Relaxed structures: NbB2

The amount of Ga in NbB2 was varied, by putting it in place of one Nb atom in cells of 72, 48 and 24 atoms. In each cell the atoms and the lattice relaxed.

Ga substituting for Nb in NbB2 (P6/mmm), 4.17% Ga, relaxed in r2SCAN (our DFT code):
{"group": "R-3m", "cell": {"a": 10.712, "c": 20.072}, "sites": [["B", "36i", 0, 0.167, 0.7498], ["B", "36i", 0.0001, 0.1651, 0.0837], ["B", "36i", 0.0002, 0.3326, 0.0832], ["B", "36i", 0.0002, 0.1668, 0.5833], ["Ga", "3a", 0, 0, 0], ["Nb", "3b", 0, 0, 0.5], ["Nb", "6c", 0, 0, 0.169], ["Nb", "6c", 0, 0, 0.3331], ["Nb", "9d", 0, 0.5, 0.5], ["Nb", "9e", 0, 0.5, 0], ["Nb", "18h", 0.0001, 0.5001, 0.6665], ["Nb", "18h", 0.001, 0.5005, 0.1656]]}

Ga substituting for Nb in NbB2 (P6/mmm), 4.17% Ga, relaxed in PBEsol (our DFT code):
{"group": "R-3m", "cell": {"a": 10.696, "c": 19.84}, "sites": [["B", "36i", 0, 0.167, 0.7498], ["B", "36i", 0.0001, 0.1653, 0.0837], ["B", "36i", 0.0001, 0.3327, 0.0832], ["B", "36i", 0.0002, 0.1667, 0.5832], ["Ga", "3a", 0, 0, 0], ["Nb", "3b", 0, 0, 0.5], ["Nb", "6c", 0, 0, 0.1688], ["Nb", "6c", 0, 0, 0.3331], ["Nb", "9d", 0, 0.5, 0.5], ["Nb", "9e", 0, 0.5, 0], ["Nb", "18h", 0.0001, 0.5, 0.6666], ["Nb", "18h", 0.0009, 0.5004, 0.1658]]}

Ga substituting for Nb in NbB2 (P6/mmm), 4.17% Ga, relaxed in r2SCAN+D3(BJ) (our DFT code):
{"group": "R-3m", "cell": {"a": 10.673, "c": 19.96}, "sites": [["B", "36i", 0, 0.1671, 0.7498], ["B", "36i", 0.0001, 0.1651, 0.0836], ["B", "36i", 0.0002, 0.3326, 0.0832], ["B", "36i", 0.0002, 0.1668, 0.5833], ["Ga", "3a", 0, 0, 0], ["Nb", "3b", 0, 0, 0.5], ["Nb", "6c", 0, 0, 0.1689], ["Nb", "6c", 0, 0, 0.333], ["Nb", "9d", 0, 0.5, 0.5], ["Nb", "9e", 0, 0.5, 0], ["Nb", "18h", 0.0002, 0.5001, 0.6665], ["Nb", "18h", 0.0009, 0.5004, 0.1656]]}

Ga substituting for Nb in NbB2 (P6/mmm), 6.25% Ga, relaxed in r2SCAN (our DFT code):
{"group": "Fmmm", "cell": {"a": 10.708, "b": 12.363, "c": 13.396}, "sites": [["B", "16n", 0.1653, 0, 0.1254], ["B", "16n", 0.1675, 0, 0.3753], ["B", "32p", 0.0824, 0.1239, 0.1251], ["B", "32p", 0.0835, 0.1253, 0.3748], ["B", "32p", 0.1663, 0.2496, 0.1248], ["Ga", "4a", 0, 0, 0], ["Nb", "4b", 0, 0, 0.5], ["Nb", "8c", 0, 0.25, 0.25], ["Nb", "8h", 0, 0.2483, 0.5], ["Nb", "8i", 0, 0, 0.2537], ["Nb", "16k", 0.25, 0.1273, 0.25], ["Nb", "16o", 0.2494, 0.1251, 0.5]]}

Ga substituting for Nb in NbB2 (P6/mmm), 6.25% Ga, relaxed in PBEsol (our DFT code):
{"group": "Fmmm", "cell": {"a": 10.694, "b": 12.344, "c": 13.241}, "sites": [["B", "16n", 0.1654, 0, 0.1255], ["B", "16n", 0.1674, 0, 0.3754], ["B", "32p", 0.0825, 0.124, 0.1252], ["B", "32p", 0.0835, 0.1252, 0.3748], ["B", "32p", 0.1663, 0.2496, 0.1248], ["Ga", "4a", 0, 0, 0], ["Nb", "4b", 0, 0, 0.5], ["Nb", "8c", 0, 0.25, 0.25], ["Nb", "8h", 0, 0.2484, 0.5], ["Nb", "8i", 0, 0, 0.2535], ["Nb", "16k", 0.25, 0.1271, 0.25], ["Nb", "16o", 0.2495, 0.1251, 0.5]]}

Ga substituting for Nb in NbB2 (P6/mmm), 6.25% Ga, relaxed in r2SCAN+D3(BJ) (our DFT code):
{"group": "Fmmm", "cell": {"a": 10.668, "b": 12.317, "c": 13.322}, "sites": [["B", "16n", 0.1652, 0, 0.1253], ["B", "16n", 0.1675, 0, 0.3754], ["B", "32p", 0.0824, 0.1238, 0.125], ["B", "32p", 0.0835, 0.1253, 0.3748], ["B", "32p", 0.1663, 0.2495, 0.1248], ["Ga", "4a", 0, 0, 0], ["Nb", "4b", 0, 0, 0.5], ["Nb", "8c", 0, 0.25, 0.25], ["Nb", "8h", 0, 0.2484, 0.5], ["Nb", "8i", 0, 0, 0.2537], ["Nb", "16k", 0.25, 0.1272, 0.25], ["Nb", "16o", 0.2496, 0.125, 0.5]]}

Ga substituting for Nb in NbB2 (P6/mmm), 12.5% Ga, relaxed in r2SCAN (our DFT code):
{"group": "P6/mmm", "cell": {"a": 6.143, "c": 6.785}, "sites": [["B", "4h", "1/3", "2/3", 0.2497], ["B", "12o", 0.1658, 0.3315, 0.2512], ["Ga", "1a", 0, 0, 0], ["Nb", "1b", 0, 0, 0.5], ["Nb", "3f", 0, 0.5, 0], ["Nb", "3g", 0, 0.5, 0.5]]}

Ga substituting for Nb in NbB2 (P6/mmm), 12.5% Ga, relaxed in PBEsol (our DFT code):
{"group": "P6/mmm", "cell": {"a": 6.143, "c": 6.686}, "sites": [["B", "4h", "1/3", "2/3", 0.2493], ["B", "12o", 0.1658, 0.3316, 0.2512], ["Ga", "1a", 0, 0, 0], ["Nb", "1b", 0, 0, 0.5], ["Nb", "3f", 0, 0.5, 0], ["Nb", "3g", 0, 0.5, 0.5]]}

Ga substituting for Nb in NbB2 (P6/mmm), 12.5% Ga, relaxed in SG4 (VASP):
{"group": "P6/mmm", "cell": {"a": 6.142, "c": 6.666}, "sites": [["B", "4h", "1/3", "2/3", 0.2493], ["B", "12o", 0.1658, 0.3316, 0.2511], ["Ga", "1a", 0, 0, 0], ["Nb", "1b", 0, 0, 0.5], ["Nb", "3f", 0, 0.5, 0], ["Nb", "3g", 0, 0.5, 0.5]]}

Ga substituting for Nb in NbB2 (P6/mmm), 12.5% Ga, relaxed in r2SCAN+D3(BJ) (our DFT code):
{"group": "P6/mmm", "cell": {"a": 6.122, "c": 6.741}, "sites": [["B", "4h", "1/3", "2/3", 0.2495], ["B", "12o", 0.1657, 0.3314, 0.2508], ["Ga", "1a", 0, 0, 0], ["Nb", "1b", 0, 0, 0.5], ["Nb", "3f", 0, 0.5, 0], ["Nb", "3g", 0, 0.5, 0.5]]}
